Relaxed structures: Y2Al3Si2

Biaxial strain was applied to Y2Al3Si2 in the (100) plane. Positive strain is tensile. The atoms and the rest of the lattice relaxed, so that the only stress is the imposed one.

Y2Al3Si2 (C2/m), relaxed in r2SCAN:
{"group": "C2/m", "cell": {"a": 10.166, "b": 4.041, "c": 6.614, "beta": 101.18}, "sites": [["Al", "2a", 0, 0, 0], ["Al", "4i", 0.1935, 0.5, 0.868], ["Si", "4i", 0.092, 0, 0.6413], ["Y", "4i", 0.12, 0.5, 0.3219]]}

Y2Al3Si2 (C2/m), relaxed in PBEsol:
{"group": "C2/m", "cell": {"a": 10.093, "b": 4.018, "c": 6.561, "beta": 100.91}, "sites": [["Al", "2a", 0, 0, 0], ["Al", "4i", 0.1945, 0.5, 0.8666], ["Si", "4i", 0.0929, 0, 0.6403], ["Y", "4i", 0.1195, 0.5, 0.3227]]}

Y2Al3Si2 (C2/m), -1.2% biaxial strain in the (100) plane, relaxed in r2SCAN:
{"group": "C2/m", "cell": {"a": 10.21, "b": 3.992, "c": 6.533, "beta": 100.9}, "sites": [["Al", "2a", 0, 0, 0], ["Al", "4i", 0.193, 0.5, 0.8678], ["Si", "4i", 0.0917, 0, 0.6415], ["Y", "4i", 0.1208, 0.5, 0.3229]]}

Y2Al3Si2 (C2/m), -1.2% biaxial strain in the (100) plane, relaxed in PBEsol:
{"group": "C2/m", "cell": {"a": 10.138, "b": 3.969, "c": 6.483, "beta": 100.64}, "sites": [["Al", "2a", 0, 0, 0], ["Al", "4i", 0.1941, 0.5, 0.8664], ["Si", "4i", 0.0927, 0, 0.6403], ["Y", "4i", 0.1202, 0.5, 0.3234]]}

Y2Al3Si2 (C2/m), -2.4% biaxial strain in the (100) plane, relaxed in r2SCAN:
{"group": "C2/m", "cell": {"a": 10.264, "b": 3.944, "c": 6.454, "beta": 100.57}, "sites": [["Al", "2a", 0, 0, 0], ["Al", "4i", 0.1924, 0.5, 0.8676], ["Si", "4i", 0.0913, 0, 0.6418], ["Y", "4i", 0.1218, 0.5, 0.3241]]}

Y2Al3Si2 (C2/m), -2.4% biaxial strain in the (100) plane, relaxed in PBEsol:
{"group": "C2/m", "cell": {"a": 10.192, "b": 3.921, "c": 6.404, "beta": 100.33}, "sites": [["Al", "2a", 0, 0, 0], ["Al", "4i", 0.1935, 0.5, 0.8663], ["Si", "4i", 0.0923, 0, 0.6405], ["Y", "4i", 0.1212, 0.5, 0.3243]]}

Y2Al3Si2 (C2/m), -3.6% biaxial strain in the (100) plane, relaxed in r2SCAN:
{"group": "C2/m", "cell": {"a": 10.327, "b": 3.895, "c": 6.375, "beta": 100.2}, "sites": [["Al", "2a", 0, 0, 0], ["Al", "4i", 0.1918, 0.5, 0.8673], ["Si", "4i", 0.0906, 0, 0.6421], ["Y", "4i", 0.1231, 0.5, 0.3255]]}

Y2Al3Si2 (C2/m), -3.6% biaxial strain in the (100) plane, relaxed in PBEsol:
{"group": "C2/m", "cell": {"a": 10.256, "b": 3.873, "c": 6.325, "beta": 99.94}, "sites": [["Al", "2a", 0, 0, 0], ["Al", "4i", 0.1928, 0.5, 0.8662], ["Si", "4i", 0.0916, 0, 0.6408], ["Y", "4i", 0.1225, 0.5, 0.3255]]}

Y2Al3Si2 (C2/m), -3.6% biaxial strain in the (100) plane, other dimensions held, relaxed in r2SCAN:
{"group": "C2/m", "cell": {"a": 10.152, "b": 3.895, "c": 6.375, "beta": 100.77}, "sites": [["Al", "2a", 0, 0, 0], ["Al", "4i", 0.1928, 0.5, 0.8678], ["Si", "4i", 0.0915, 0, 0.6425], ["Y", "4i", 0.1218, 0.5, 0.3244]]}

Y2Al3Si2 (C2/m), -3.6% biaxial strain in the (100) plane, other dimensions held, relaxed in PBEsol:
{"group": "C2/m", "cell": {"a": 10.08, "b": 3.873, "c": 6.325, "beta": 100.53}, "sites": [["Al", "2a", 0, 0, 0], ["Al", "4i", 0.1938, 0.5, 0.8666], ["Si", "4i", 0.0925, 0, 0.6411], ["Y", "4i", 0.1211, 0.5, 0.3244]]}
